Crystal record: AuAgCu2In (R3m)

The starting structure is that of Ag4In (R-3m), with 1/2 of the Ag replaced by Cu and 1/4 of the Ag replaced by Au in one ordered arrangement.

VASP relaxed the cell in r2SCAN, with PBE PAW potentials (Cu, Ag, In_d, Au), a 500 eV cutoff, Gaussian smearing of 0.1 eV. A copy was also relaxed with PBEsol (VASP), the machine-learned potential MACE-MPA-0 and OFR2 (VASP).

Computing times, on virtual CPUs of a shared Intel Xeon server
Method | k-points | One run
r2SCAN (VASP) | 13×13×13 | 3.5 min on 8 CPUs
PBEsol (VASP) | 13×13×13 | 2.3 min on 2 CPUs
OFR2 (VASP) | 13×13×13 | 2.8 min on 6 CPUs
HSE06 (VASP) | 10×10×10 | 75 min on 16 CPUs
MACE-MPA-0 | n/a | under 1 s on 1 CPU
One run is the wall time to compute the 5-atom cell from scratch, at fixed geometry with those k-points, plus any analysis of its bands, orbitals and charges, which differs between methods. HSE06 (VASP) takes its exact exchange from every second k-point along each axis.

A machine-learned potential finds that this structure, once disturbed, distorts and gains at least 89 meV per atom. OFR2 is an orbital-free form of r2SCAN, made for metals, which takes the density's Laplacian in place of the kinetic energy density. The density of states is a broadened average over interpolated bands, and can be 20% or more from the value at the Fermi level itself.

The crystal is trigonal (R3m). Its primitive cell in POSCAR format:
AuAgCu2In
1.0
1.4898 2.5805 0
-1.4898 2.5805 0
0 -1.7203 10.7164
Cu Ag In Au
2 1 1 1
Direct
0.4045 0.4045 0.2135
0.1969 0.1969 0.5908
0.5936 0.5936 0.7808
0.0041 0.0041 0.0123
0.8009 0.8009 0.4026

Property | Method and value
Formation energy (eV/atom) | r2SCAN gives 0.122, PBEsol gives 0.118, MACE-MPA-0 gives 0.120, OFR2 gives 0.123
Volume per atom (Å³) | r2SCAN gives 16.48, PBEsol gives 15.99, MACE-MPA-0 gives 17.13, OFR2 gives 16.09
Bulk modulus (GPa) | MACE-MPA-0 gives 82
Density of states at E_F (states/eV per atom) | r2SCAN gives 0.31, PBEsol gives 0.32, OFR2 gives 0.32

It has no band gap in r2SCAN. It has none in HSE06 either.

At 0 K, MACE-MPA-0 finds it unstable, with imaginary vibration in a supercell of 80 atoms (down to 49i cm⁻¹). In r2SCAN it is unstable against its elements.